Computed properties of Ti3MoCo8 (R3m)

Ti3MoCo8 was built from Ti3NbCo8 (R3m; itself made from TiCo2 by substitution) by replacing Nb by Mo.

How was it computed?
Structure relaxed by PBEsol in the program VASP. Relaxed separately: the machine-learned potential PET-OMat-S.

Computing times, on virtual CPUs of a shared server
Method | k-points | One run
PBEsol (VASP) | 8×8×8 | 1.8 min on 6 CPUs
PET-OMat-S | n/a | under 1 s on 1 CPU
One run is the wall time to compute the 12-atom cell from scratch, at fixed geometry with those k-points, plus any analysis of its bands, orbitals and charges, which differs between methods.

The density of states is a broadened average over interpolated bands, and can be 20% or more from the value at the Fermi level itself. The properties listed below are for a state with no moment on Co.

Where are the atoms?
The crystal is trigonal (R3m). Its primitive cell in POSCAR format:
Ti3MoCo8
1.0
1.3345 -3.7752 -2.3118
0 0 -4.6236
6.6748 3.7751 2.3118
Ti Co Mo
3 8 1
Direct
0.9986 0.9986 0.9957
0.5017 0.5017 0.5052
0.3746 0.3746 0.1239
0.938 0.4374 0.3134
0.6877 0.6877 0.063
0.938 0.938 0.3134
0.4374 0.938 0.3134
0.4382 0.9355 0.8118
0.1873 0.1873 0.5618
0.4382 0.4382 0.8118
0.9355 0.4382 0.8118
0.8749 0.8749 0.6246

What does the calculation predict?
Property | PBEsol | PET-OMat-S
Formation energy (eV/atom) | −0.251 | −0.214
Volume per atom (Å³) | 11.65 | 12.14
Density of states within 0.4 eV of E_F (states/eV per atom) | 1.51 | n/a

It has no band gap in PBEsol, and the states at the Fermi level are mainly Co d.

What is known of its stability?
At 0 K, PET-OMat-S finds it unstable, with imaginary vibration at the zone centre (down to 53i cm⁻¹).